Computed properties of CdZnHfSe4 (I-4)

CdZnHfSe4 was derived from CdZnSnSe4 (I-4) by replacing Sn by Hf.

How was it computed?
We optimised the atoms and lattice with plane-wave HSE06 in VASP, keeping the symmetry. For comparison we relaxed it with r2SCAN (VASP) and the machine-learned potential PET-OMat-S.

Computing times, on virtual CPUs of a shared Intel Xeon server
Method | k-points | One run
HSE06 (VASP) | 3×3×3 | not given
r2SCAN (VASP) | 7×7×7 | not given
TPSS (VASP) | 7×7×7 | not given
TASK (GPAW) | 7×7×7 | 10 min on 4 CPUs
PBE0 (VASP) | 3×3×3 | not given
PET-OMat-S | n/a | under 1 s on 1 CPU
One run is the wall time to compute the 7-atom cell from scratch, at fixed geometry with those k-points, plus any analysis of its bands, orbitals and charges, which differs between methods. Semilocal runs correct the energies, forces and stresses of HSE06 (VASP) and PBE0 (VASP) for a coarse k-mesh, and a single run's time leaves them out.

The HSE06 k-mesh is coarse, which can put its gap about 0.05 eV off.

Where are the atoms?
{"space_group": "I-4 (No. 82)", "abc_angstrom": [5.914, 5.914, 11.406], "angles": [90, 90, 90], "sites": [["Zn", "2d", 0.5, 0, 0.25], ["Se", "8g", 0.2385, 0.2391, 0.366], ["Cd", "2a", 0, 0, 0], ["Hf", "2b", 0, 0, 0.5]]}

Hf has 4 Se at 2.52 Å; Zn has 4 Se at 2.48 Å; Cd has 4 Se at 2.67 Å.

What does the calculation predict?
Property | Method and value
Band gap (eV) | HSE06 gives 2.70, r2SCAN gives 2.19
Formation energy (eV/atom) | HSE06 gives −0.942, r2SCAN gives −0.955, PET-OMat-S gives −0.791
Volume per atom (Å³) | HSE06 gives 28.50, r2SCAN gives 28.13, PET-OMat-S gives 29.14
Bulk modulus (GPa) | PET-OMat-S gives 23
Harmonic-mean electron mass (m_e) | HSE06 gives 0.529, r2SCAN gives 0.544
Harmonic-mean hole mass (m_e) | HSE06 gives 1.11, r2SCAN gives 1.20

In HSE06 the gap is indirect. PBEsol in the program VASP disagrees on the harmonic-mean hole mass, giving 0.78 m_e. PBE0 typically makes a semiconductor's gap 0.5 eV too wide. The hybrid PBE0 in the program VASP disagrees on the band gap, giving 3.42 eV.

What is known of its stability?
At 0 K, PET-OMat-S finds no imaginary vibration in a supercell of 56 atoms.